Relaxed structures: LiBa3Ru2O9

One point defect at a time was put into LiBa3Ru2O9: O vacancy (next to 2 Ru); Li interstitial. The perfect cell has 30 atoms. Its lattice was held, and the atoms relaxed.

LiBa3Ru2O9 (P-3m1), relaxed in vdW-DF3-opt1 (Quantum ESPRESSO):
{"group": "P-3m1", "cell": {"a": 5.66, "c": 6.964}, "sites": [["Ba", "1b", 0, 0, 0.5], ["Ba", "2d", "1/3", "2/3", 0.1563], ["Li", "1a", 0, 0, 0], ["O", "3f", 0, 0.5, 0.5], ["O", "6i", 0.1751, 0.3501, 0.8193], ["Ru", "2d", "1/3", "2/3", 0.6656]]}

A neutral O vacancy (next to 2 Ru) in LiBa3Ru2O9 (P-3m1), 30-atom cell, relaxed in r2SCAN (our DFT code):
{"group": "C2/m", "cell": {"a": 9.829, "b": 5.675, "c": 13.973, "beta": 90.0}, "sites": [["Ba", "2a", 0, 0, 0], ["Ba", "2c", 0, 0, 0.5], ["Ba", "4i", 0.1629, 0.5, 0.6679], ["Ba", "4i", 0.1709, 0.5, 0.1802], ["Li", "4i", 0.0036, 0, 0.2623], ["O", "2d", 0, 0.5, 0.5], ["O", "4e", 0.25, 0.25, 0], ["O", "4f", 0.25, 0.25, 0.5], ["O", "4i", 0.1662, 0, 0.164], ["O", "4i", 0.1736, 0, 0.6614], ["O", "8j", 0.0784, 0.273, 0.851], ["O", "8j", 0.0893, 0.2637, 0.3405], ["Ru", "4i", 0.1683, 0.5, 0.4187], ["Ru", "4i", 0.1833, 0.5, 0.9129]]}

A neutral O vacancy (next to 2 Ru) in LiBa3Ru2O9 (P-3m1), 30-atom cell, relaxed in PBEsol (our DFT code):
{"group": "C2/m", "cell": {"a": 9.749, "b": 5.629, "c": 13.855, "beta": 90.0}, "sites": [["Ba", "2a", 0, 0, 0], ["Ba", "2c", 0, 0, 0.5], ["Ba", "4i", 0.1635, 0.5, 0.1682], ["Ba", "4i", 0.1707, 0.5, 0.6801], ["Li", "4i", 0.0019, 0, 0.7602], ["O", "2b", 0, 0.5, 0], ["O", "4e", 0.25, 0.25, 0], ["O", "4f", 0.25, 0.25, 0.5], ["O", "4i", 0.1662, 0, 0.6641], ["O", "4i", 0.1733, 0, 0.1619], ["O", "8j", 0.0774, 0.2715, 0.3501], ["O", "8j", 0.0884, 0.2626, 0.8398], ["Ru", "4i", 0.1679, 0.5, 0.9186], ["Ru", "4i", 0.1818, 0.5, 0.4135]]}

A neutral O vacancy (next to 2 Ru) in LiBa3Ru2O9 (P-3m1), 30-atom cell, relaxed in vdW-DF3-opt1 (Quantum ESPRESSO):
{"group": "C2/m", "cell": {"a": 9.803, "b": 5.66, "c": 13.927, "beta": 90.0}, "sites": [["Ba", "2a", 0, 0, 0], ["Ba", "2c", 0, 0, 0.5], ["Ba", "4i", 0.1635, 0.5, 0.6684], ["Ba", "4i", 0.1711, 0.5, 0.179], ["Li", "4i", 0.0019, 0, 0.2599], ["O", "2d", 0, 0.5, 0.5], ["O", "4e", 0.25, 0.25, 0], ["O", "4f", 0.25, 0.25, 0.5], ["O", "4i", 0.166, 0, 0.1641], ["O", "4i", 0.1729, 0, 0.662], ["O", "8j", 0.0778, 0.2709, 0.8494], ["O", "8j", 0.0885, 0.2622, 0.3396], ["Ru", "4i", 0.1679, 0.5, 0.4183], ["Ru", "4i", 0.1813, 0.5, 0.9133]]}

A neutral O vacancy (next to 2 Ru) in LiBa3Ru2O9 (P-3m1), 30-atom cell, relaxed in r2SCAN+rVV10 (our DFT code):
{"group": "C2/m", "cell": {"a": 9.785, "b": 5.65, "c": 13.907, "beta": 90.0}, "sites": [["Ba", "2a", 0, 0, 0], ["Ba", "2c", 0, 0, 0.5], ["Ba", "4i", 0.163, 0.5, 0.1681], ["Ba", "4i", 0.1713, 0.5, 0.6795], ["Li", "4i", 0.0027, 0, 0.7607], ["O", "2b", 0, 0.5, 0], ["O", "4e", 0.25, 0.25, 0], ["O", "4f", 0.25, 0.25, 0.5], ["O", "4i", 0.1662, 0, 0.6642], ["O", "4i", 0.173, 0, 0.1619], ["O", "8j", 0.0777, 0.2717, 0.3501], ["O", "8j", 0.089, 0.2628, 0.84], ["Ru", "4i", 0.1683, 0.5, 0.9183], ["Ru", "4i", 0.1824, 0.5, 0.4128]]}

A neutral Li interstitial in LiBa3Ru2O9 (P-3m1), 30-atom cell, relaxed in r2SCAN (our DFT code):
{"group": "P-3m1", "cell": {"a": 5.675, "c": 13.973}, "sites": [["Ba", "2c", 0, 0, 0.2333], ["Ba", "2d", "1/3", "2/3", 0.0752], ["Ba", "2d", "1/3", "2/3", 0.5773], ["Li", "1a", 0, 0, 0], ["Li", "2c", 0, 0, 0.4271], ["O", "6i", 0.0002, 0.5001, 0.2468], ["O", "6i", 0.1763, 0.3527, 0.9116], ["O", "6i", 0.1769, 0.3537, 0.4052], ["Ru", "2d", "1/3", "2/3", 0.3259], ["Ru", "2d", "1/3", "2/3", 0.8337]]}

A neutral Li interstitial in LiBa3Ru2O9 (P-3m1), 30-atom cell, relaxed in PBEsol (our DFT code):
{"group": "P-3m1", "cell": {"a": 5.629, "c": 13.855}, "sites": [["Ba", "2c", 0, 0, 0.2328], ["Ba", "2d", "1/3", "2/3", 0.0748], ["Ba", "2d", "1/3", "2/3", 0.5771], ["Li", "1a", 0, 0, 0], ["Li", "2c", 0, 0, 0.4275], ["O", "6i", 0.0001, 0.5, 0.2467], ["O", "6i", 0.1754, 0.3509, 0.9123], ["O", "6i", 0.1768, 0.3537, 0.406], ["Ru", "2d", "1/3", "2/3", 0.3257], ["Ru", "2d", "1/3", "2/3", 0.8336]]}

A neutral Li interstitial in LiBa3Ru2O9 (P-3m1), 30-atom cell, relaxed in vdW-DF3-opt1 (Quantum ESPRESSO):
{"group": "P-3m1", "cell": {"a": 5.66, "c": 13.927}, "sites": [["Ba", "2c", 0, 0, 0.2338], ["Ba", "2d", "1/3", "2/3", 0.0755], ["Ba", "2d", "1/3", "2/3", 0.5774], ["Li", "1a", 0, 0, 0], ["Li", "2c", 0, 0, 0.4281], ["O", "6i", 0, 0.5, 0.2469], ["O", "6i", 0.1753, 0.3506, 0.9124], ["O", "6i", 0.1765, 0.3529, 0.4063], ["Ru", "2d", "1/3", "2/3", 0.3262], ["Ru", "2d", "1/3", "2/3", 0.8339]]}

A neutral Li interstitial in LiBa3Ru2O9 (P-3m1), 30-atom cell, relaxed in r2SCAN+rVV10 (our DFT code):
{"group": "P-3m1", "cell": {"a": 5.65, "c": 13.907}, "sites": [["Ba", "2c", 0, 0, 0.2338], ["Ba", "2d", "1/3", "2/3", 0.0755], ["Ba", "2d", "1/3", "2/3", 0.5775], ["Li", "1a", 0, 0, 0], ["Li", "2c", 0, 0, 0.428], ["O", "6i", 0.0001, 0.5, 0.2468], ["O", "6i", 0.1757, 0.3514, 0.9121], ["O", "6i", 0.1765, 0.3531, 0.4058], ["Ru", "2d", "1/3", "2/3", 0.3262], ["Ru", "2d", "1/3", "2/3", 0.834]]}
